Relaxed structures: YRu

A uniaxial stress strained YRu along [111]. Positive strain is tensile. The atoms and the rest of the lattice relaxed, so that the only stress is the imposed one.

YRu (Pm-3m), relaxed in AM05 (Quantum ESPRESSO):
{"group": "Pm-3m", "cell": {"a": 3.355}, "sites": [["Ru", "1b", 0.5, 0.5, 0.5], ["Y", "1a", 0, 0, 0]]}

YRu (Pm-3m), relaxed in SCAN (VASP):
{"group": "Pm-3m", "cell": {"a": 3.385}, "sites": [["Ru", "1b", 0.5, 0.5, 0.5], ["Y", "1a", 0, 0, 0]]}

YRu (Pm-3m), -0.75% uniaxial strain along [111], relaxed in r2SCAN (our DFT code):
{"group": "R-3m", "cell": {"a": 4.811, "c": 5.832}, "sites": [["Ru", "3b", 0, 0, 0.5], ["Y", "3a", 0, 0, 0]]}

YRu (Pm-3m), -0.75% uniaxial strain along [111], relaxed in PBEsol (VASP):
{"group": "R-3m", "cell": {"a": 4.757, "c": 5.766}, "sites": [["Ru", "3b", 0, 0, 0.5], ["Y", "3a", 0, 0, 0]]}

YRu (Pm-3m), -0.75% uniaxial strain along [111], relaxed in AM05 (Quantum ESPRESSO):
{"group": "R-3m", "cell": {"a": 4.758, "c": 5.767}, "sites": [["Ru", "3b", 0, 0, 0.5], ["Y", "3a", 0, 0, 0]]}

YRu (Pm-3m), -0.75% uniaxial strain along [111], relaxed in HSE06 (our DFT code):
{"group": "R-3m", "cell": {"a": 4.798, "c": 5.817}, "sites": [["Ru", "3b", 0, 0, 0.5], ["Y", "3a", 0, 0, 0]]}

YRu (Pm-3m), -0.75% uniaxial strain along [111], relaxed in WC (SIESTA):
{"group": "R-3m", "cell": {"a": 4.772, "c": 5.785}, "sites": [["Ru", "3b", 0, 0, 0.5], ["Y", "3a", 0, 0, 0]]}

YRu (Pm-3m), -1.5% uniaxial strain along [111], relaxed in r2SCAN (our DFT code):
{"group": "R-3m", "cell": {"a": 4.825, "c": 5.788}, "sites": [["Ru", "3b", 0, 0, 0.5], ["Y", "3a", 0, 0, 0]]}

YRu (Pm-3m), -1.5% uniaxial strain along [111], relaxed in PBEsol (VASP):
{"group": "R-3m", "cell": {"a": 4.77, "c": 5.722}, "sites": [["Ru", "3b", 0, 0, 0.5], ["Y", "3a", 0, 0, 0]]}

YRu (Pm-3m), -1.5% uniaxial strain along [111], relaxed in AM05 (Quantum ESPRESSO):
{"group": "R-3m", "cell": {"a": 4.771, "c": 5.723}, "sites": [["Ru", "3b", 0, 0, 0.5], ["Y", "3a", 0, 0, 0]]}

YRu (Pm-3m), -1.5% uniaxial strain along [111], relaxed in HSE06 (our DFT code):
{"group": "R-3m", "cell": {"a": 4.811, "c": 5.773}, "sites": [["Ru", "3b", 0, 0, 0.5], ["Y", "3a", 0, 0, 0]]}

YRu (Pm-3m), -1.5% uniaxial strain along [111], relaxed in WC (SIESTA):
{"group": "R-3m", "cell": {"a": 4.785, "c": 5.741}, "sites": [["Ru", "3b", 0, 0, 0.5], ["Y", "3a", 0, 0, 0]]}

YRu (Pm-3m), -2.25% uniaxial strain along [111], relaxed in r2SCAN (our DFT code):
{"group": "R-3m", "cell": {"a": 4.838, "c": 5.744}, "sites": [["Ru", "3b", 0, 0, 0.5], ["Y", "3a", 0, 0, 0]]}

YRu (Pm-3m), -2.25% uniaxial strain along [111], relaxed in PBEsol (VASP):
{"group": "R-3m", "cell": {"a": 4.783, "c": 5.679}, "sites": [["Ru", "3b", 0, 0, 0.5], ["Y", "3a", 0, 0, 0]]}

YRu (Pm-3m), -2.25% uniaxial strain along [111], relaxed in AM05 (Quantum ESPRESSO):
{"group": "R-3m", "cell": {"a": 4.784, "c": 5.68}, "sites": [["Ru", "3b", 0, 0, 0.5], ["Y", "3a", 0, 0, 0]]}

YRu (Pm-3m), -2.25% uniaxial strain along [111], relaxed in SCAN (VASP):
{"group": "R-3m", "cell": {"a": 4.823, "c": 5.732}, "sites": [["Ru", "3b", 0, 0, 0.5], ["Y", "3a", 0, 0, 0]]}

YRu (Pm-3m), -2.25% uniaxial strain along [111], relaxed in HSE06 (our DFT code):
{"group": "R-3m", "cell": {"a": 4.824, "c": 5.729}, "sites": [["Ru", "3b", 0, 0, 0.5], ["Y", "3a", 0, 0, 0]]}

YRu (Pm-3m), -2.25% uniaxial strain along [111], relaxed in WC (SIESTA):
{"group": "R-3m", "cell": {"a": 4.798, "c": 5.698}, "sites": [["Ru", "3b", 0, 0, 0.5], ["Y", "3a", 0, 0, 0]]}

YRu (Pm-3m), -2.25% uniaxial strain along [111], other dimensions held, relaxed in r2SCAN (our DFT code):
{"group": "R-3m", "cell": {"a": 4.798, "c": 5.744}, "sites": [["Ru", "3b", 0, 0, 0.5], ["Y", "3a", 0, 0, 0]]}

YRu (Pm-3m), -2.25% uniaxial strain along [111], other dimensions held, relaxed in PBEsol (VASP):
{"group": "R-3m", "cell": {"a": 4.743, "c": 5.679}, "sites": [["Ru", "3b", 0, 0, 0.5], ["Y", "3a", 0, 0, 0]]}

YRu (Pm-3m), -2.25% uniaxial strain along [111], other dimensions held, relaxed in AM05 (Quantum ESPRESSO):
{"group": "R-3m", "cell": {"a": 4.744, "c": 5.68}, "sites": [["Ru", "3b", 0, 0, 0.5], ["Y", "3a", 0, 0, 0]]}

YRu (Pm-3m), -2.25% uniaxial strain along [111], other dimensions held, relaxed in HSE06 (our DFT code):
{"group": "R-3m", "cell": {"a": 4.785, "c": 5.729}, "sites": [["Ru", "3b", 0, 0, 0.5], ["Y", "3a", 0, 0, 0]]}

YRu (Pm-3m), -2.25% uniaxial strain along [111], other dimensions held, relaxed in WC (SIESTA):
{"group": "R-3m", "cell": {"a": 4.759, "c": 5.698}, "sites": [["Ru", "3b", 0, 0, 0.5], ["Y", "3a", 0, 0, 0]]}
